Relaxed structures from a DFT study of Ge on As's site in BAs (F-43m)

They can include metastable forms, forms that only their symmetry keeps from distorting, and reference structures, such as a clean host or a free molecule. Many lattices were held, and may come from another functional.

A supercell with the defect (31 As, 32 B and 1 Ge atoms, charge -1), relaxed in r2SCAN:
64
Lattice="0 9.573 0 -9.573 0 0 0 0 9.573" pbc="T T T"
B -4.79 0.002 0
B -2.388 2.393 0
B -9.571 4.783 0
B -4.784 4.789 0.005
B -7.18 7.185 0
B -2.394 7.179 0.005
Ge -8.377 1.196 1.197
As -3.591 1.196 1.197
As -5.987 3.586 1.187
As -1.194 3.586 1.208
As -8.377 5.982 1.197
As -3.591 5.982 1.197
As -5.987 8.379 1.208
As -1.194 8.379 1.187
B -2.388 0.002 2.392
B -4.79 2.393 2.392
B -0.002 2.397 2.395
B -7.18 4.783 2.392
B -2.394 4.789 2.387
B -9.571 7.185 2.392
B -4.784 7.179 2.387
B -7.176 9.571 2.395
As -5.987 1.185 3.587
As -1.194 1.207 3.587
As -8.388 3.586 3.587
As -3.591 3.587 3.589
As -5.986 5.982 3.589
As -1.195 5.983 3.589
As -8.366 8.379 3.587
As -3.591 8.378 3.589
B -9.571 0.002 4.781
B -4.784 0.006 4.788
B -7.18 2.393 4.781
B -2.394 2.388 4.788
B -9.567 4.789 4.788
B -4.787 4.786 4.784
B -7.185 7.179 4.788
B -2.391 7.182 4.784
As -8.377 1.196 5.984
As -3.591 1.196 5.984
As -5.986 3.587 5.984
As -1.195 3.587 5.984
As -8.377 5.982 5.984
As -3.591 5.982 5.984
As -5.986 8.378 5.984
As -1.195 8.378 5.984
B -7.18 0.002 7.184
B -2.395 0.006 7.177
B -9.571 2.393 7.184
B -4.784 2.388 7.177
B -7.185 4.789 7.177
B -2.391 4.786 7.18
B -9.567 7.179 7.177
B -4.787 7.182 7.18
As -5.987 1.207 8.381
As -1.194 1.185 8.381
As -8.366 3.586 8.381
As -3.591 3.587 8.379
As -5.986 5.983 8.379
As -1.195 5.982 8.379
As -8.388 8.379 8.381
As -3.591 8.378 8.379
B -7.176 2.397 9.569
B -0.002 9.571 9.569

A supercell with the defect (107 As, 108 B and 1 Ge atoms, charge -1), relaxed in r2SCAN:
216
Lattice="0 14.3596 0 -14.3596 0 0 0 0 14.3596" pbc="T T T"
B -9.579 0 0
B -4.785 0.001 0
B -7.181 2.393 0.001
B -2.387 2.393 0
B -9.57 4.789 0.006
B -4.786 4.786 0
B 0 4.781 0
B -11.967 7.179 0.001
B -7.178 7.181 0.001
B -2.393 7.18 -0.001
B -9.573 9.574 0
B -4.788 9.572 0.001
B 0.001 9.575 0
B -11.967 11.973 0
B -7.18 11.967 -0.001
B -2.396 11.964 0.005
Ge -13.164 1.196 1.198
As -8.381 1.196 1.197
As -3.586 1.197 1.197
As -10.774 3.586 1.186
As -5.984 3.589 1.197
As -1.194 3.587 1.208
As -13.163 5.979 1.197
As -8.375 5.985 1.196
As -3.592 5.985 1.198
As -10.771 8.376 1.197
As -5.983 8.376 1.197
As -1.196 8.376 1.197
As -13.163 10.774 1.197
As -8.375 10.767 1.198
As -3.592 10.768 1.195
As -10.773 13.166 1.208
As -5.983 13.163 1.197
As -1.193 13.166 1.185
B -7.181 0.001 2.393
B -2.386 0.001 2.392
B -9.579 2.393 2.393
B -4.785 2.393 2.392
B -0.003 2.398 2.396
B -11.967 4.781 2.393
B -7.18 4.787 2.393
B -2.396 4.79 2.387
B -9.573 7.179 2.393
B -4.788 7.182 2.392
B 0.001 7.179 2.393
B -11.967 9.575 2.392
B -7.178 9.572 2.392
B -2.393 9.574 2.393
B -9.57 11.963 2.387
B -4.785 11.967 2.393
B 0.001 11.973 2.392
B -11.962 14.356 2.396
As -10.773 1.185 3.587
As -5.983 1.197 3.589
As -1.193 1.208 3.586
As -13.174 3.587 3.587
As -8.38 3.587 3.588
As -3.588 3.589 3.59
As -10.772 5.98 3.588
As -5.983 5.982 3.59
As -1.197 5.981 3.59
As -13.163 8.376 3.589
As -8.377 8.376 3.59
As -3.589 8.377 3.59
As -10.77 10.771 3.59
As -5.983 10.77 3.59
As -1.194 10.773 3.587
As -13.152 13.166 3.586
As -8.378 13.163 3.59
As -3.586 13.166 3.587
B -9.57 0.006 4.789
B -4.785 0 4.786
B 0.001 0.001 4.78
B -11.967 2.393 4.78
B -7.18 2.394 4.786
B -2.396 2.388 4.789
B -14.354 4.79 4.789
B -9.574 4.786 4.785
B -4.786 4.786 4.785
B -11.966 7.18 4.786
B -7.18 7.18 4.786
B -2.392 7.18 4.785
B -9.574 9.574 4.785
B -4.786 9.574 4.786
B 0 9.574 4.786
B -11.972 11.964 4.789
B -7.18 11.967 4.785
B -2.392 11.968 4.785
As -13.163 1.197 5.979
As -8.375 1.195 5.986
As -3.592 1.198 5.985
As -10.772 3.587 5.98
As -5.983 3.589 5.983
As -1.196 3.589 5.981
As -13.164 5.985 5.986
As -8.378 5.982 5.983
As -3.589 5.982 5.983
As -10.77 8.376 5.983
As -5.983 8.376 5.983
As -1.196 8.377 5.983
As -13.162 10.768 5.985
As -8.377 10.77 5.983
As -3.589 10.771 5.982
As -10.77 13.163 5.981
As -5.983 13.163 5.983
As -1.194 13.166 5.98
B -11.966 0.001 7.178
B -7.178 0.001 7.181
B -2.393 0 7.179
B -9.573 2.394 7.179
B -4.788 2.393 7.181
B 0.001 2.393 7.178
B -11.966 4.786 7.179
B -7.18 4.786 7.179
B -2.392 4.786 7.179
B -9.573 7.179 7.179
B -4.786 7.18 7.179
B 0.001 7.182 7.181
B -11.967 9.572 7.181
B -7.18 9.574 7.179
B -2.393 9.574 7.179
B -9.574 11.967 7.179
B -4.786 11.967 7.179
B 0 11.967 7.179
As -10.771 1.196 8.377
As -5.983 1.197 8.377
As -1.196 1.197 8.376
As -13.163 3.589 8.377
As -8.377 3.589 8.377
As -3.59 3.589 8.377
As -10.77 5.982 8.377
As -5.983 5.982 8.377
As -1.197 5.983 8.377
As -13.163 8.376 8.377
As -8.377 8.376 8.377
As -3.59 8.376 8.377
As -10.77 10.77 8.377
As -5.983 10.77 8.377
As -1.196 10.77 8.376
As -13.163 13.163 8.376
As -8.377 13.163 8.377
As -3.589 13.163 8.376
B -9.573 0 9.573
B -4.788 0.001 9.571
B 0.001 0.001 9.574
B -11.967 2.393 9.574
B -7.178 2.392 9.572
B -2.393 2.394 9.573
B -9.574 4.785 9.574
B -4.786 4.786 9.573
B 0 4.787 9.573
B -11.967 7.181 9.572
B -7.18 7.179 9.573
B -2.393 7.18 9.573
B -9.573 9.573 9.573
B -4.786 9.574 9.573
B 0.001 9.572 9.571
B -11.966 11.967 9.573
B -7.18 11.967 9.573
B -2.392 11.967 9.573
As -13.163 1.196 10.774
As -8.375 1.197 10.768
As -3.592 1.195 10.768
As -10.771 3.589 10.772
As -5.984 3.589 10.771
As -1.194 3.587 10.773
As -13.162 5.985 10.768
As -8.378 5.982 10.771
As -3.589 5.982 10.771
As -10.77 8.376 10.771
As -5.983 8.376 10.77
As -1.197 8.376 10.77
As -13.164 10.767 10.768
As -8.378 10.77 10.771
As -3.589 10.77 10.77
As -10.773 13.165 10.773
As -5.983 13.163 10.77
As -1.196 13.163 10.772
B -11.967 0.001 11.972
B -7.18 0 11.966
B -2.396 0.006 11.963
B -9.57 2.387 11.964
B -4.786 2.394 11.966
B 0.001 2.393 11.972
B -11.972 4.789 11.964
B -7.18 4.786 11.967
B -2.392 4.786 11.967
B -9.574 7.179 11.967
B -4.786 7.179 11.967
B 0 7.179 11.966
B -11.966 9.574 11.966
B -7.18 9.573 11.967
B -2.392 9.574 11.967
B -14.354 11.963 11.963
B -9.574 11.967 11.967
B -4.786 11.967 11.967
As -10.774 1.207 13.167
As -5.984 1.196 13.164
As -1.194 1.185 13.166
As -13.153 3.586 13.167
As -8.379 3.589 13.164
As -3.587 3.587 13.166
As -10.771 5.98 13.164
As -5.984 5.982 13.164
As -1.194 5.98 13.166
As -13.163 8.376 13.164
As -8.377 8.376 13.164
As -3.59 8.376 13.163
As -10.773 10.772 13.166
As -5.983 10.77 13.163
As -1.196 10.771 13.163
As -13.174 13.166 13.166
As -8.38 13.165 13.166
As -3.588 13.163 13.163
B -11.963 2.397 14.356
B -0.003 14.356 14.355

A supercell with the defect (31 As, 32 B and 1 Ge atoms, charge -1), relaxed in HSE06 with r2SCAN's correction to the forces for the k-mesh:
64
Lattice="0 9.5368 0 -9.5368 0 0 0 0 9.5368" pbc="T T T"
B -4.772 0.002 0
B -2.378 2.385 0
B -9.535 4.765 0
B -4.765 4.772 0.004
B -7.152 7.158 0
B -2.386 7.151 0.004
Ge -8.346 1.191 1.193
As -3.577 1.191 1.193
As -5.965 3.572 1.182
As -1.19 3.572 1.204
As -8.346 5.959 1.193
As -3.577 5.959 1.193
As -5.965 8.347 1.204
As -1.19 8.347 1.183
B -2.379 0.002 2.383
B -4.772 2.385 2.382
B -0.004 2.39 2.388
B -7.152 4.765 2.382
B -2.385 4.771 2.378
B -9.535 7.158 2.383
B -4.765 7.151 2.378
B -7.147 9.533 2.388
As -5.965 1.18 3.574
As -1.19 1.201 3.574
As -8.356 3.572 3.574
As -3.577 3.573 3.575
As -5.963 5.959 3.575
As -1.191 5.959 3.575
As -8.335 8.347 3.574
As -3.577 8.346 3.575
B -9.535 0.002 4.763
B -4.765 0.006 4.769
B -7.152 2.385 4.763
B -2.386 2.38 4.77
B -9.53 4.771 4.769
B -4.769 4.768 4.766
B -7.157 7.151 4.77
B -2.382 7.155 4.766
As -8.346 1.191 5.962
As -3.577 1.191 5.962
As -5.963 3.573 5.961
As -1.191 3.573 5.962
As -8.346 5.959 5.962
As -3.577 5.96 5.961
As -5.963 8.346 5.962
As -1.191 8.346 5.962
B -2.385 0.006 7.149
B -4.765 2.38 7.149
B -7.157 4.772 7.149
B -9.53 7.151 7.149
B -7.152 0.002 7.156
B -9.535 2.385 7.156
B -2.382 4.768 7.153
B -4.769 7.155 7.153
As -5.965 1.202 8.349
As -1.19 1.18 8.349
As -8.335 3.572 8.349
As -3.577 3.573 8.348
As -5.963 5.96 8.348
As -1.191 5.959 8.348
As -8.356 8.347 8.349
As -3.577 8.346 8.348
B -7.147 2.39 9.531
B -0.004 9.533 9.531

A supercell with the defect (31 As, 32 B and 1 Ge atoms, charge -1), relaxed in PBEsol with r2SCAN's correction to the forces for the k-mesh:
64
Lattice="0 9.5552 0 -9.5552 0 0 0 0 9.5552" pbc="T T T"
B -4.781 0.002 0
B -2.383 2.389 0
B -9.554 4.774 0
B -4.774 4.781 0.004
B -7.166 7.172 0
B -2.39 7.165 0.004
Ge -8.362 1.193 1.195
As -3.584 1.193 1.195
As -5.976 3.579 1.185
As -1.192 3.579 1.206
As -8.362 5.971 1.195
As -3.584 5.971 1.195
As -5.976 8.363 1.206
As -1.192 8.363 1.185
B -2.383 0.002 2.387
B -4.781 2.389 2.387
B -0.004 2.394 2.393
B -7.166 4.774 2.387
B -2.39 4.781 2.382
B -9.554 7.172 2.387
B -4.774 7.165 2.382
B -7.161 9.551 2.393
As -5.976 1.182 3.581
As -1.192 1.204 3.581
As -8.373 3.579 3.581
As -3.584 3.58 3.582
As -5.975 5.971 3.582
As -1.193 5.971 3.582
As -8.351 8.363 3.581
As -3.584 8.362 3.582
B -9.554 0.002 4.772
B -4.774 0.006 4.779
B -7.166 2.389 4.772
B -2.39 2.384 4.779
B -9.549 4.781 4.779
B -4.778 4.777 4.775
B -7.171 7.165 4.779
B -2.386 7.169 4.775
As -8.362 1.193 5.973
As -3.584 1.193 5.973
As -5.975 3.58 5.973
As -1.193 3.58 5.973
As -8.362 5.971 5.973
As -3.584 5.971 5.973
As -5.975 8.362 5.973
As -1.193 8.362 5.973
B -7.166 0.002 7.17
B -2.39 0.006 7.163
B -9.554 2.389 7.17
B -4.774 2.384 7.163
B -7.171 4.781 7.163
B -2.386 4.777 7.167
B -9.549 7.165 7.163
B -4.778 7.169 7.167
As -5.976 1.204 8.365
As -1.192 1.182 8.365
As -8.351 3.579 8.365
As -3.584 3.58 8.364
As -5.975 5.971 8.364
As -1.193 5.971 8.364
As -8.373 8.363 8.365
As -3.584 8.362 8.364
B -7.161 2.394 9.55
B -0.004 9.551 9.55
